Relaxed structures: Cu2InGaSe4

In Cu2InGaSe4, every Cu atom was replaced by Li or Ag. Each began in the structure of Cu2InGaSe4, and the atoms and the lattice relaxed within its symmetry.

Cu2InGaSe4 (I-4), relaxed in PBEsol (VASP):
{"group": "I-4", "cell": {"a": 5.615, "c": 12.283}, "sites": [["Cu", "4e", 0, 0, 0.1003], ["Ga", "2c", 0, 0.5, 0.25], ["In", "2d", 0, 0.5, 0.75], ["Se", "8g", 0.2033, 0.7665, 0.3781]]}

Cu2InGaSe4 (I-4), relaxed in SOGGA (VASP):
{"group": "I-4", "cell": {"a": 5.581, "c": 12.104}, "sites": [["Cu", "4e", 0, 0, 0.1017], ["Ga", "2c", 0, 0.5, 0.25], ["In", "2d", 0, 0.5, 0.75], ["Se", "8g", 0.2013, 0.7682, 0.38]]}

Cu2InGaSe4 (I-4), relaxed in HSE06 (VASP):
{"group": "I-4", "cell": {"a": 5.688, "c": 12.752}, "sites": [["Cu", "4e", 0, 0, 0.1029], ["Ga", "2c", 0, 0.5, 0.25], ["In", "2d", 0, 0.5, 0.75], ["Se", "8g", 0.2067, 0.7641, 0.371]]}

Cu2InGaSe4 (I-4), relaxed in LDA (SIESTA):
{"group": "I-4", "cell": {"a": 5.596, "c": 11.874}, "sites": [["Cu", "4e", 0, 0, 0.101], ["Ga", "2c", 0, 0.5, 0.25], ["In", "2d", 0, 0.5, 0.75], ["Se", "8g", 0.1999, 0.7709, 0.3828]]}

Li2InGaSe4 (I-42m), relaxed in SOGGA (VASP):
{"group": "I-42m", "cell": {"a": 5.869, "c": 10.505}, "sites": [["Ga", "2b", 0, 0, 0.5], ["In", "2a", 0, 0, 0], ["Li", "4c", 0, 0.5, 0], ["Se", "8i", 0.236, 0.236, 0.6398]]}

Li2InGaSe4 (I-42m), relaxed in r2SCAN (GPAW):
{"group": "I-42m", "cell": {"a": 5.929, "c": 11.248}, "sites": [["Ga", "2b", 0, 0, 0.5], ["In", "2a", 0, 0, 0], ["Li", "4c", 0, 0.5, 0], ["Se", "8i", 0.2363, 0.2363, 0.6296]]}

Li2InGaSe4 (I-42m), relaxed in HSE06 (VASP) (doubtful: it relaxed to a cell whose proportions differ from the given one's by over 8%):
{"group": "I-42m", "cell": {"a": 5.898, "c": 12.351}, "sites": [["Ga", "2b", 0, 0, 0.5], ["In", "2a", 0, 0, 0], ["Li", "4c", 0, 0.5, 0], ["Se", "8i", 0.2365, 0.2365, 0.618]]}

Li2InGaSe4 (I-42m), relaxed in LDA (SIESTA):
{"group": "I-42m", "cell": {"a": 5.893, "c": 10.33}, "sites": [["Ga", "2b", 0, 0, 0.5], ["In", "2a", 0, 0, 0], ["Li", "4c", 0, 0.5, 0], ["Se", "8i", 0.2365, 0.2365, 0.6425]]}

Ag2InGaSe4 (I-4), relaxed in PBEsol (VASP):
{"group": "I-4", "cell": {"a": 5.73, "c": 13.06}, "sites": [["Ag", "4e", 0, 0, 0.1061], ["Ga", "2c", 0, 0.5, 0.25], ["In", "2d", 0, 0.5, 0.75], ["Se", "8g", 0.1872, 0.7817, 0.3667]]}

Ag2InGaSe4 (I-4), relaxed in SOGGA (VASP):
{"group": "I-4", "cell": {"a": 5.703, "c": 12.823}, "sites": [["Ag", "4e", 0, 0, 0.1078], ["Ga", "2c", 0, 0.5, 0.25], ["In", "2d", 0, 0.5, 0.75], ["Se", "8g", 0.1855, 0.7831, 0.3688]]}

Ag2InGaSe4 (I-4), relaxed in r2SCAN (GPAW):
{"group": "I-4", "cell": {"a": 5.8, "c": 13.275}, "sites": [["Ag", "4e", 0, 0, 0.1051], ["Ga", "2c", 0, 0.5, 0.25], ["In", "2d", 0, 0.5, 0.75], ["Se", "8g", 0.19, 0.7792, 0.3635]]}

Ag2InGaSe4 (I-4), relaxed in HSE06 (VASP):
{"group": "I-4", "cell": {"a": 5.803, "c": 13.866}, "sites": [["Ag", "4e", 0, 0, 0.1055], ["Ga", "2c", 0, 0.5, 0.25], ["In", "2d", 0, 0.5, 0.75], ["Se", "8g", 0.1923, 0.7779, 0.358]]}
